Computed properties of Mg6SeS5 (Pm)

Mg6SeS5 was built from MgSe (R3m) by replacing 83.3% of the Se by S in an ordered pattern.

How was it computed?
VASP relaxed the cell in HSE06, with PBE PAW potentials (Mg, S, Se), a 370 eV cutoff, Gaussian smearing of 0.02 eV, 25% exact exchange screened at 0.2 1/Å, and energies, forces and stresses corrected to twice the k-points along each axis by r2SCAN's change. A copy was also relaxed with r2SCAN (VASP).

Computing times, on virtual CPUs of a shared Intel Xeon server
Method | k-points | One run
HSE06 (VASP) | 5×3×2 | 3.7 min on 4 CPUs
r2SCAN (VASP) | 6×3×2 | 3 min on 1 CPU
r2SCAN+rVV10 (VASP) | 6×3×2 | 3.8 min on 1 CPU
MS1 (VASP) | 6×3×2 | 3.1 min on 1 CPU
DSH (VASP) | 3×2×1 | 85 s on 1 CPU
One run is the wall time to compute the 12-atom cell from scratch, at fixed geometry with those k-points, plus any analysis of its bands, orbitals and charges, which differs between methods. One run of DSH (VASP) leaves out the run for its permittivity. Semilocal runs correct the energies, forces and stresses of HSE06 (VASP) for a coarse k-mesh, and a single run's time leaves them out.

The formation energy's elemental references include the S8 molecule. The HSE06 k-mesh is coarse, which can put its gap about 0.05 eV off.

Where are the atoms?
The crystal is monoclinic (Pm). Its primitive cell in fractional coordinates:
a, b, c = 4.049, 7.013, 10.083 Å; α, β, γ = 103.4°, 90°, 90°
Mg 0 0.0003 0.0034
Mg 0.5 0.4994 0.997
Mg 0 0.2134 0.6684
Mg 0.5 0.7339 0.6723
Mg 0.5 0.9432 0.3326
Mg 0 0.4417 0.3221
S 0 0.0823 0.2528
S 0.5 0.5844 0.2468
S 0 0.3039 0.9196
S 0.5 0.8096 0.9222
S 0.5 0.0286 0.5842
Se 0 0.5275 0.5833

What does the calculation predict?
Band gap (eV): HSE06 gives 4.10, r2SCAN gives 3.75
Formation energy (eV/atom): HSE06 gives −1.526, r2SCAN gives −1.624
Volume per atom (Å³): HSE06 gives 23.21, r2SCAN gives 23.15

In HSE06 the gap is direct in this ordered cell; the valence edge is mainly Se p; the conduction edge is mainly S s and Mg s.

What is known of its stability?
At 0 K, the machine-learned potential PET-OMAD-S+D3(BJ) finds no imaginary vibration in a supercell of 48 atoms. Its HSE06 energy of mixing from MgSe and MgS in the R3m structure is +5 meV/atom.